Relaxed structures: ZrS3

In ZrS3, one S atom in 24 (site 2 of 3) was replaced by Ge or I. All runs used one cell of 32 atoms, in which the atoms and the lattice relaxed.

Ge substituting for S (site 2 of 3) in ZrS3 (P21/m), 1 in 24, relaxed in r2SCAN+D3(BJ) (VASP):
32
Lattice="-5.0277 7.2361 0.1666 -5.0277 -7.2361 0.1666 3.5891 0 8.9288" pbc="T T T"
S -0.722 0.96 1.537
S -3.457 0.898 1.644
S -3.457 4.529 1.644
S -5.749 -2.769 1.704
S -3.384 -2.716 1.666
S -5.737 0.879 1.738
S -5.737 4.548 1.738
S -8.412 0.907 1.833
Zr 0.529 -0.915 3.005
Zr -4.471 -4.523 3.194
Zr -4.499 -0.894 3.171
Zr -4.533 2.714 3.156
S -1.949 -0.817 4.034
S -1.96 -4.523 4.066
S -1.963 2.714 4.106
S -6.977 -0.992 4.201
S 0.593 0.927 4.959
S -4.434 -2.736 5.126
S -4.448 0.903 5.085
S -4.448 4.524 5.085
Zr -1.894 -2.611 5.816
Zr -6.922 0.802 5.982
Zr -1.93 0.928 5.977
Zr -1.93 4.499 5.977
S 2.146 -0.807 7.394
S -1.306 -4.523 7.492
S -0.831 -0.917 7.468
S -0.885 2.714 7.531
S -2.881 -1.002 7.56
S -5.859 -0.892 7.634
S -2.956 2.714 7.583
Ge -2.999 -4.523 9.087

Ge substituting for S (site 2 of 3) in ZrS3 (P21/m), 1 in 24, relaxed in rev-vdW-DF2 (VASP):
32
Lattice="-5.0277 7.2114 0.1684 -5.0277 -7.2114 0.1684 3.5861 0 8.9317" pbc="T T T"
S -0.739 0.94 1.547
S -3.432 0.898 1.635
S -3.432 4.511 1.635
S -5.767 -2.743 1.715
S -3.376 -2.705 1.657
S -5.756 0.876 1.735
S -5.756 4.533 1.735
S -8.404 0.903 1.826
Zr 0.529 -0.913 3.008
Zr -4.479 -4.507 3.19
Zr -4.498 -0.89 3.177
Zr -4.533 2.704 3.154
S -1.95 -0.816 4.03
S -1.965 -4.507 4.054
S -1.966 2.704 4.097
S -6.978 -0.987 4.198
S 0.588 0.923 4.968
S -4.44 -2.726 5.136
S -4.448 0.903 5.096
S -4.448 4.505 5.096
Zr -1.898 -2.607 5.825
Zr -6.926 0.804 5.993
Zr -1.933 0.922 5.982
Zr -1.933 4.487 5.982
S 2.137 -0.8 7.416
S -1.283 -4.507 7.5
S -0.815 -0.917 7.478
S -0.863 2.704 7.532
S -2.891 -1.003 7.584
S -5.842 -0.886 7.646
S -2.965 2.704 7.606
Ge -3.05 -4.507 9.063

I substituting for S (site 2 of 3) in ZrS3 (P21/m), 1 in 24, spin-polarized, relaxed in r2SCAN+D3(BJ) (VASP):
32
Lattice="-5.1394 7.2745 0.0251 -5.1394 -7.2745 0.0251 3.9176 0 8.9881" pbc="T T T"
S -3.442 -2.739 1.545
S -5.501 -2.732 1.584
S -8.581 0.921 1.57
S -5.507 0.902 1.582
S -3.449 0.9 1.565
S -0.361 0.913 1.559
S -5.507 4.553 1.582
S -3.449 4.556 1.565
Zr -4.456 -4.547 3.141
Zr -4.454 -0.926 3.132
Zr 0.685 -0.893 3.107
Zr -4.468 2.728 3.135
S -1.897 -4.547 4.039
S -1.876 -0.907 4.035
S -1.895 2.728 4.018
S -7.016 -0.912 4.06
S -4.448 -2.732 5.009
S -4.45 0.884 4.975
S 0.692 0.914 4.984
S -4.45 4.572 4.975
Zr -1.841 -2.709 5.896
Zr -6.981 0.89 5.921
Zr -1.911 0.938 5.913
Zr -1.911 4.518 5.913
S -0.576 -4.547 7.285
S -0.824 -0.882 7.447
S -3.137 2.728 7.381
S -5.964 -0.937 7.472
S -2.88 -0.905 7.485
S 2.259 -0.913 7.46
S -0.918 2.728 7.493
I -3.263 -4.547 7.784

I substituting for S (site 2 of 3) in ZrS3 (P21/m), 1 in 24, spin-polarized, relaxed in rev-vdW-DF2 (VASP):
32
Lattice="-5.1224 7.2532 0.0256 -5.1224 -7.2532 0.0256 3.9037 0 8.9958" pbc="T T T"
S -3.416 -2.732 1.535
S -5.504 -2.724 1.58
S -8.539 0.919 1.56
S -5.509 0.9 1.575
S -3.421 0.897 1.556
S -0.382 0.91 1.555
S -5.509 4.539 1.575
S -3.421 4.543 1.556
Zr -4.443 -4.533 3.14
Zr -4.441 -0.922 3.13
Zr 0.682 -0.891 3.104
Zr -4.453 2.72 3.134
S -1.891 -4.533 4.036
S -1.872 -0.897 4.028
S -1.889 2.72 4.019
S -6.994 -0.916 4.053
S -4.434 -2.722 5.022
S -4.435 0.884 4.989
S 0.688 0.909 4.997
S -4.435 4.556 4.989
Zr -1.838 -2.689 5.891
Zr -6.96 0.876 5.917
Zr -1.902 0.935 5.925
Zr -1.902 4.505 5.925
S -0.581 -4.533 7.323
S -3.155 2.72 7.405
S -5.925 -0.932 7.486
S -2.887 -0.903 7.5
S -0.802 -0.882 7.46
S 2.235 -0.91 7.474
S -0.881 2.72 7.512
I -3.241 -4.533 7.8
